Relaxed structures: MgZnSSe

In MgZnSSe, every Zn atom was replaced by Cu or Cd. Each began in the structure of MgZnSSe, and the atoms and the lattice relaxed within its symmetry.

MgZnSSe (P3m1), relaxed in LDA (GPAW):
{"group": "P3m1", "cell": {"a": 3.951, "c": 6.434}, "sites": [["Mg", "1b", "1/3", "2/3", 0.9866], ["S", "1c", "2/3", "1/3", 0.8676], ["Se", "1b", "1/3", "2/3", 0.3846], ["Zn", "1c", "2/3", "1/3", 0.5111]]}

MgZnSSe (P3m1), relaxed in vdW-DF-cx (SIESTA):
{"group": "P3m1", "cell": {"a": 4.054, "c": 6.577}, "sites": [["Mg", "1b", "1/3", "2/3", 0.9858], ["S", "1c", "2/3", "1/3", 0.8699], ["Se", "1b", "1/3", "2/3", 0.3827], ["Zn", "1c", "2/3", "1/3", 0.5116]]}

MgCuSSe (P3m1), relaxed in LDA (GPAW):
{"group": "P3m1", "cell": {"a": 3.831, "c": 6.482}, "sites": [["Cu", "1c", "2/3", "1/3", 0.5135], ["Mg", "1b", "1/3", "2/3", 0.99], ["S", "1c", "2/3", "1/3", 0.858], ["Se", "1b", "1/3", "2/3", 0.3885]]}

MgCuSSe (P3m1), relaxed in r2SCAN (GPAW):
{"group": "P3m1", "cell": {"a": 3.906, "c": 6.573}, "sites": [["Cu", "1c", "2/3", "1/3", 0.5133], ["Mg", "1b", "1/3", "2/3", 0.9872], ["S", "1c", "2/3", "1/3", 0.8628], ["Se", "1b", "1/3", "2/3", 0.3867]]}

MgCuSSe (P3m1), relaxed in vdW-DF-cx (SIESTA):
{"group": "P3m1", "cell": {"a": 3.941, "c": 6.605}, "sites": [["Cu", "1c", "2/3", "1/3", 0.5157], ["Mg", "1b", "1/3", "2/3", 0.987], ["S", "1c", "2/3", "1/3", 0.8613], ["Se", "1b", "1/3", "2/3", 0.386]]}

MgCdSSe (P3m1), relaxed in vdW-DF-cx (SIESTA):
{"group": "P3m1", "cell": {"a": 4.198, "c": 6.823}, "sites": [["Cd", "1c", "2/3", "1/3", 0.5143], ["Mg", "1b", "1/3", "2/3", 0.9831], ["S", "1c", "2/3", "1/3", 0.8872], ["Se", "1b", "1/3", "2/3", 0.3654]]}

MgCdSSe (P3m1), held on the lattice of MgZnSSe, relaxed in PBE (VASP):
{"group": "P3m1", "cell": {"a": 4.054, "c": 6.58}, "sites": [["Cd", "1c", "2/3", "1/3", 0.5169], ["Mg", "1b", "1/3", "2/3", 0.9798], ["S", "1c", "2/3", "1/3", 0.8934], ["Se", "1b", "1/3", "2/3", 0.3599]]}

MgCdSSe (P3m1), held on the lattice of MgZnSSe, relaxed in LDA (GPAW):
{"group": "P3m1", "cell": {"a": 3.951, "c": 6.434}, "sites": [["Cd", "1c", "2/3", "1/3", 0.5174], ["Mg", "1b", "1/3", "2/3", 0.9802], ["S", "1c", "2/3", "1/3", 0.8915], ["Se", "1b", "1/3", "2/3", 0.3609]]}

MgCdSSe (P3m1), held on the lattice of MgZnSSe, relaxed in vdW-DF-cx (SIESTA):
{"group": "P3m1", "cell": {"a": 4.054, "c": 6.577}, "sites": [["Cd", "1c", "2/3", "1/3", 0.5173], ["Mg", "1b", "1/3", "2/3", 0.9794], ["S", "1c", "2/3", "1/3", 0.8921], ["Se", "1b", "1/3", "2/3", 0.3613]]}
